Relaxed structures: Cs2HgSe

In Cs2HgSe, every Cs atom was replaced by K or Rb. Each began in the structure of Cs2HgSe, and the atoms and the lattice relaxed within its symmetry.

Cs2HgSe (Fm-3m), relaxed in PBEsol (Quantum ESPRESSO):
{"group": "Fm-3m", "cell": {"a": 8.433}, "sites": [["Cs", "8c", 0.25, 0.25, 0.25], ["Hg", "4a", 0, 0, 0], ["Se", "4b", 0, 0, 0.5]]}

Cs2HgSe (Fm-3m), relaxed in vdW-DF2 (SIESTA):
{"group": "Fm-3m", "cell": {"a": 8.817}, "sites": [["Cs", "8c", 0.25, 0.25, 0.25], ["Hg", "4a", 0, 0, 0], ["Se", "4b", 0, 0, 0.5]]}

K2HgSe (Fm-3m), relaxed in PBEsol (Quantum ESPRESSO):
{"group": "Fm-3m", "cell": {"a": 7.822}, "sites": [["Hg", "4a", 0, 0, 0], ["K", "8c", 0.25, 0.25, 0.25], ["Se", "4b", 0, 0, 0.5]]}

K2HgSe (Fm-3m), relaxed in WC (GPAW):
{"group": "Fm-3m", "cell": {"a": 7.835}, "sites": [["Hg", "4a", 0, 0, 0], ["K", "8c", 0.25, 0.25, 0.25], ["Se", "4b", 0, 0, 0.5]]}

K2HgSe (Fm-3m), relaxed in vdW-DF2 (SIESTA):
{"group": "Fm-3m", "cell": {"a": 8.135}, "sites": [["Hg", "4a", 0, 0, 0], ["K", "8c", 0.25, 0.25, 0.25], ["Se", "4b", 0, 0, 0.5]]}

Rb2HgSe (Fm-3m), relaxed in vdW-DF2 (SIESTA):
{"group": "Fm-3m", "cell": {"a": 8.449}, "sites": [["Hg", "4a", 0, 0, 0], ["Rb", "8c", 0.25, 0.25, 0.25], ["Se", "4b", 0, 0, 0.5]]}

Rb2HgSe (Fm-3m), held on the lattice of Cs2HgSe, relaxed in PBEsol (Quantum ESPRESSO):
{"group": "Fm-3m", "cell": {"a": 8.433}, "sites": [["Hg", "4a", 0, 0, 0], ["Rb", "8c", 0.25, 0.25, 0.25], ["Se", "4b", 0, 0, 0.5]]}

Rb2HgSe (Fm-3m), held on the lattice of Cs2HgSe, relaxed in vdW-DF2 (SIESTA):
{"group": "Fm-3m", "cell": {"a": 8.817}, "sites": [["Hg", "4a", 0, 0, 0], ["Rb", "8c", 0.25, 0.25, 0.25], ["Se", "4b", 0, 0, 0.5]]}
